Hexagonal ScRh3 from first principles

The starting structure is a calculated one from the Alexandria database (agm002184768).

Method
We optimised the atoms and lattice with plane-wave r2SCAN in our DFT code, keeping the symmetry. For comparison we relaxed it with the hybrid HSE06 (our DFT code) and PBEsol (our DFT code).

Computing times, on virtual CPUs of a shared AMD EPYC server
Method | k-points | One run
r2SCAN (our DFT code) | 7×7×8 | 63 s on 1 CPU
PBEsol (our DFT code) | 7×7×8 | 30 s on 1 CPU
r2SCAN+rVV10 (our DFT code) | 7×7×8 | 29 s on 1 CPU
OFR2 (VASP) | 7×7×8 | not given
HSE06 (our DFT code) | 6×6×7 | 44 s on 6 CPUs
One run is the wall time to compute the 8-atom cell from scratch, at fixed geometry with those k-points, plus any analysis of its bands, orbitals and charges, which differs between methods.

The resistivity is only the part that phonons cause in a perfect, ordered crystal, by the Boltzmann equation with harmonic phonons and no thermal expansion. In tests, half of 74 compounds measured 1.1 to 2 times r2SCAN's value, or 1.2 to 2.1 times PBEsol's, in part from their defects. A quarter measured more, carbides often several times as much, and a few about a third less than was computed. The mean over directions is the inverse of the mean conductivity, and is near a polycrystal's value. HSE06 tends to make a metal's bands too wide and its moments too large, so a GGA is often nearer to measurement.

Structure
data_ScRh3
_symmetry_space_group_name_H-M 'P63/mmc'
_symmetry_Int_Tables_number 194
_cell_length_a 5.555
_cell_length_b 5.555
_cell_length_c 4.451
_cell_angle_alpha 90
_cell_angle_beta 90
_cell_angle_gamma 120
loop_
_atom_site_label
_atom_site_fract_x
_atom_site_fract_y
_atom_site_fract_z
Sc1 0.6667 0.3333 0.25
Rh1 0.1633 0.3267 0.25

Stability
At 0 K, r2SCAN finds no imaginary vibration in a supercell of 96 atoms.

Properties
Property | r2SCAN | HSE06 | PBEsol
Formation energy (eV/atom) | −0.627 | −0.759 | −0.561
Volume per atom (Å³) | 14.87 | 14.72 | 14.58
Resistivity from phonons at 300 K (mean over directions), in μΩ cm | 13.7 | n/a | 16.0
Bulk modulus (GPa) | n/a | 206 | 208

It has no band gap in r2SCAN, and the states at the Fermi level are mainly Rh d. It has none in HSE06 either.

Experiment
A sample of this composition has been made, with a cell that fits Pm-3m (Shishido et al., 2000).